Relaxed structures: SrI2

In SrI2, one I atom in 16 (3-fold site) was replaced by S, Br or Te. All runs used one cell of 24 atoms, in which the atoms and the lattice relaxed.

S substituting for I (3-fold site) in SrI2 (Pnma), 1 in 16, spin-polarized, relaxed in PBE (GPAW):
24
Lattice="0.0189 4.9822 8.49 0.0189 -4.9822 8.49 12.6105 0 0.0281" pbc="T T T"
I 5.023 1.246 3.132
I 1.641 -1.242 3.213
Sr 8.471 1.246 3.177
I 11.065 1.246 5.3
Sr 4.205 -1.155 5.385
I 7.667 -1.2 5.382
S 4.128 1.246 7.191
I 4.738 -3.737 7.437
I 1.369 -1.215 7.42
Sr 10.509 -1.221 7.45
I 1.369 3.706 7.42
Sr 10.509 3.712 7.45
Sr 2.196 -3.737 9.588
I 11.317 -3.737 9.588
I 7.919 -1.231 9.556
Sr 2.3 1.246 9.591
I 11.313 1.246 9.624
I 7.919 3.722 9.556
I 1.66 -1.249 11.703
I 5.037 1.246 11.662
Sr 8.471 1.246 11.699
I 11.048 1.246 13.826
Sr 4.224 -1.336 13.875
I 7.686 -1.291 13.872

Br substituting for I (3-fold site) in SrI2 (Pnma), 1 in 16, relaxed in PBE (GPAW):
24
Lattice="0.0107 5.012 8.4698 0.0107 -5.012 8.4698 12.5858 0 0.0159" pbc="T T T"
I 1.625 -1.28 3.186
I 4.967 1.253 3.173
Sr 8.436 1.253 3.165
I 7.641 -1.229 5.341
I 11.025 1.253 5.291
Sr 4.18 -1.211 5.36
Br 4.458 1.253 7.268
I 4.731 -3.759 7.44
I 1.36 -1.277 7.401
Sr 10.472 -1.244 7.416
Sr 10.472 3.75 7.416
I 1.36 3.783 7.401
I 7.883 -1.243 9.527
Sr 2.223 1.253 9.49
I 7.883 3.749 9.527
Sr 2.149 -3.759 9.578
I 11.252 -3.759 9.569
I 11.278 1.253 9.566
I 4.98 1.253 11.634
Sr 8.43 1.253 11.649
I 1.635 -1.226 11.656
Sr 4.19 -1.295 13.83
I 7.652 -1.277 13.811
I 11.007 1.253 13.772

Te substituting for I (3-fold site) in SrI2 (Pnma), 1 in 16, spin-polarized, relaxed in PBE (GPAW):
24
Lattice="-0.0272 5.0297 8.5502 -0.0272 -5.0297 8.5502 12.5728 0 -0.0402" pbc="T T T"
I 4.963 1.257 3.126
Sr 8.405 1.257 3.115
I 1.565 -1.197 3.259
Sr 4.191 -1.26 5.328
I 7.64 -1.239 5.309
I 10.969 1.257 5.292
I 4.668 -3.772 7.445
Sr 10.442 -1.247 7.421
Sr 10.442 3.762 7.421
I 1.332 -1.198 7.505
Te 4.425 1.257 7.464
I 1.332 3.713 7.505
Sr 2.124 -3.772 9.616
I 11.204 -3.772 9.574
I 7.841 -1.235 9.553
I 11.18 1.257 9.613
I 7.841 3.75 9.553
Sr 2.059 1.257 9.798
I 4.932 1.257 11.712
Sr 8.391 1.257 11.704
I 1.538 -1.318 11.809
Sr 4.164 -1.255 13.878
I 7.613 -1.276 13.859
I 10.958 1.257 13.861
